Relaxed structures: U3Pd3Sb4

In U3Pd3Sb4, one Sb atom in 16 was replaced by Si or As. All runs used one cell of 40 atoms, in which the atoms and the lattice relaxed.

Si substituting for Sb in U3Pd3Sb4 (I-43d), 1 in 16, spin-polarized, relaxed in PBEsol:
{"group": "R3", "cell": {"a": 13.487, "c": 16.605}, "sites": [["Pd", "9b", 0.1663, 0.4567, 0.9583], ["Pd", "9b", 0.1664, 0.7095, 0.7092], ["Pd", "9b", 0.1674, 0.7098, 0.2083], ["Pd", "9b", 0.1744, 0.4716, 0.4589], ["Sb", "3a", 0, 0, 0.0884], ["Sb", "3a", 0, 0, 0.3386], ["Sb", "3a", 0, 0, 0.588], ["Sb", "9b", 0.1062, 0.3927, 0.3049], ["Sb", "9b", 0.1062, 0.3906, 0.8041], ["Sb", "9b", 0.1075, 0.7155, 0.054], ["Sb", "9b", 0.109, 0.7166, 0.5539], ["Si", "3a", 0, 0, 0.8356], ["U", "9b", 0.0385, 0.8335, 0.7092], ["U", "9b", 0.0407, 0.2017, 0.9551], ["U", "9b", 0.0415, 0.8335, 0.2085], ["U", "9b", 0.0424, 0.2097, 0.4586]]}

As substituting for Sb in U3Pd3Sb4 (I-43d), 1 in 16, spin-polarized, relaxed in PBEsol:
{"group": "R3", "cell": {"a": 13.511, "c": 16.608}, "sites": [["As", "3a", 0, 0, 0.8366], ["Pd", "9b", 0.1665, 0.7091, 0.7089], ["Pd", "9b", 0.1665, 0.4569, 0.9583], ["Pd", "9b", 0.1671, 0.7092, 0.2085], ["Pd", "9b", 0.1707, 0.4645, 0.4588], ["Sb", "3a", 0, 0, 0.0886], ["Sb", "3a", 0, 0, 0.3385], ["Sb", "3a", 0, 0, 0.5876], ["Sb", "9b", 0.1066, 0.3924, 0.3043], ["Sb", "9b", 0.107, 0.3914, 0.8038], ["Sb", "9b", 0.1074, 0.7153, 0.0541], ["Sb", "9b", 0.1078, 0.7161, 0.5544], ["U", "9b", 0.0404, 0.8349, 0.7092], ["U", "9b", 0.0411, 0.2037, 0.9558], ["U", "9b", 0.0418, 0.8337, 0.2085], ["U", "9b", 0.0421, 0.2098, 0.4583]]}
